Relaxed structures: WCoNiSi3

In WCoNiSi3, a fraction x of the Co atoms was replaced by Ir. Every composition used one cell of 12 atoms with 2 of these sites, and the atoms and the lattice relaxed.

WCoNiSi3 (Pmm2), relaxed in r2SCAN (our DFT code):
{"group": "Pmm2", "cell": {"a": 3.822, "b": 3.833, "c": 5.559}, "sites": [["Co", "1a", 0, 0, 0.9939], ["Ni", "1d", 0.5, 0.5, 0.5087], ["Si", "1b", 0, 0.5, 0.7501], ["Si", "1c", 0.5, 0, 0.2478], ["Si", "1c", 0.5, 0, 0.7562], ["W", "1b", 0, 0.5, 0.2434]]}

WCoNiSi3 (Pmm2), relaxed in PBEsol (our DFT code):
{"group": "Pmm2", "cell": {"a": 3.826, "b": 3.833, "c": 5.531}, "sites": [["Co", "1c", 0.5, 0, 0.9953], ["Ni", "1b", 0, 0.5, 0.5074], ["Si", "1a", 0, 0, 0.2483], ["Si", "1a", 0, 0, 0.7561], ["Si", "1d", 0.5, 0.5, 0.7496], ["W", "1d", 0.5, 0.5, 0.2433]]}

WCoNiSi3 (Pmm2), relaxed in SG4 (VASP):
{"group": "Pmm2", "cell": {"a": 3.82, "b": 3.828, "c": 5.534}, "sites": [["Co", "1a", 0, 0, 0.9943], ["Ni", "1d", 0.5, 0.5, 0.5084], ["Si", "1b", 0, 0.5, 0.7497], ["Si", "1c", 0.5, 0, 0.2483], ["Si", "1c", 0.5, 0, 0.7561], ["W", "1b", 0, 0.5, 0.2433]]}

WCoNiSi3 (Pmm2), relaxed in HSE06 (our DFT code):
{"group": "Pmm2", "cell": {"a": 3.795, "b": 3.83, "c": 5.548}, "sites": [["Co", "1a", 0, 0, 0.9927], ["Ni", "1d", 0.5, 0.5, 0.5109], ["Si", "1b", 0, 0.5, 0.7512], ["Si", "1c", 0.5, 0, 0.2474], ["Si", "1c", 0.5, 0, 0.7568], ["W", "1b", 0, 0.5, 0.2411]]}

WCoNiSi3 (Pmm2), relaxed in HISS (our DFT code):
{"group": "Pmm2", "cell": {"a": 3.771, "b": 3.816, "c": 5.527}, "sites": [["Co", "1a", 0, 0, 0.9921], ["Ni", "1d", 0.5, 0.5, 0.5117], ["Si", "1b", 0, 0.5, 0.7517], ["Si", "1c", 0.5, 0, 0.2478], ["Si", "1c", 0.5, 0, 0.7566], ["W", "1b", 0, 0.5, 0.2401]]}

W2CoIrNi2Si6 (Fmm2), relaxed in PBEsol (our DFT code):
{"group": "Fmm2", "cell": {"a": 7.82, "b": 7.889, "c": 11.101}, "sites": [["Co", "4a", 0, 0, 0.5031], ["Ir", "4a", 0, 0, 0.9993], ["Ni", "8b", 0.25, 0.25, 0.2492], ["Si", "8c", 0, 0.2416, 0.6284], ["Si", "8d", 0.2414, 0, 0.6262], ["Si", "8d", 0.2421, 0, 0.3698], ["W", "8c", 0, 0.2384, 0.3751]]}

W2CoIrNi2Si6 (Fmm2), relaxed in SG4 (VASP):
{"group": "Fmm2", "cell": {"a": 7.8, "b": 7.876, "c": 11.112}, "sites": [["Co", "4a", 0, 0, 0.5039], ["Ir", "4a", 0, 0, 0.9998], ["Ni", "8b", 0.25, 0.25, 0.2485], ["Si", "8c", 0, 0.2416, 0.6284], ["Si", "8d", 0.2415, 0, 0.6265], ["Si", "8d", 0.2421, 0, 0.3697], ["W", "8c", 0, 0.238, 0.3751]]}

W2CoIrNi2Si6 (Fmm2), relaxed in HSE06 (our DFT code):
{"group": "Fmm2", "cell": {"a": 7.723, "b": 7.826, "c": 11.234}, "sites": [["Co", "4a", 0, 0, 0.5089], ["Ir", "4a", 0, 0, 0.0003], ["Ni", "8b", 0.25, 0.25, 0.2463], ["Si", "8c", 0, 0.2414, 0.628], ["Si", "8d", 0.2395, 0, 0.3699], ["Si", "8d", 0.2413, 0, 0.6264], ["W", "8c", 0, 0.2379, 0.3748]]}

W2CoIrNi2Si6 (Fmm2), relaxed in HISS (our DFT code):
{"group": "Fmm2", "cell": {"a": 7.668, "b": 7.782, "c": 11.223}, "sites": [["Co", "4a", 0, 0, 0.5099], ["Ir", "4a", 0, 0, 0.0008], ["Ni", "8b", 0.25, 0.25, 0.2457], ["Si", "8c", 0, 0.2411, 0.6279], ["Si", "8d", 0.2394, 0, 0.3696], ["Si", "8d", 0.241, 0, 0.6267], ["W", "8c", 0, 0.2383, 0.3748]]}

WIrNiSi3 (Pmm2), relaxed in r2SCAN (our DFT code):
{"group": "Pmm2", "cell": {"a": 4.002, "b": 4.058, "c": 5.581}, "sites": [["Ir", "1c", 0.5, 0, 0.001], ["Ni", "1b", 0, 0.5, 0.4938], ["Si", "1a", 0, 0, 0.2746], ["Si", "1a", 0, 0, 0.7412], ["Si", "1d", 0.5, 0.5, 0.7345], ["W", "1d", 0.5, 0.5, 0.2548]]}

WIrNiSi3 (Pmm2), relaxed in PBEsol (our DFT code):
{"group": "Pmm2", "cell": {"a": 3.989, "b": 4.044, "c": 5.579}, "sites": [["Ir", "1a", 0, 0, 0.0011], ["Ni", "1d", 0.5, 0.5, 0.4946], ["Si", "1b", 0, 0.5, 0.7346], ["Si", "1c", 0.5, 0, 0.2736], ["Si", "1c", 0.5, 0, 0.7411], ["W", "1b", 0, 0.5, 0.2551]]}

WIrNiSi3 (Pmm2), relaxed in SG4 (VASP):
{"group": "Pmm2", "cell": {"a": 3.981, "b": 4.039, "c": 5.583}, "sites": [["Ir", "1a", 0, 0, 0.9998], ["Ni", "1d", 0.5, 0.5, 0.4959], ["Si", "1b", 0, 0.5, 0.7346], ["Si", "1c", 0.5, 0, 0.2736], ["Si", "1c", 0.5, 0, 0.7405], ["W", "1b", 0, 0.5, 0.2554]]}

WIrNiSi3 (Pmm2), relaxed in HSE06 (our DFT code):
{"group": "Pmm2", "cell": {"a": 4.019, "b": 4.067, "c": 5.518}, "sites": [["Ir", "1a", 0, 0, 0.0033], ["Ni", "1d", 0.5, 0.5, 0.4924], ["Si", "1b", 0, 0.5, 0.7336], ["Si", "1c", 0.5, 0, 0.2755], ["Si", "1c", 0.5, 0, 0.7429], ["W", "1b", 0, 0.5, 0.2523]]}

WIrNiSi3 (Pmm2), relaxed in HISS (our DFT code):
{"group": "Pmm2", "cell": {"a": 4.006, "b": 4.054, "c": 5.487}, "sites": [["Ir", "1a", 0, 0, 0.0031], ["Ni", "1d", 0.5, 0.5, 0.4923], ["Si", "1b", 0, 0.5, 0.7333], ["Si", "1c", 0.5, 0, 0.2768], ["Si", "1c", 0.5, 0, 0.7428], ["W", "1b", 0, 0.5, 0.2518]]}
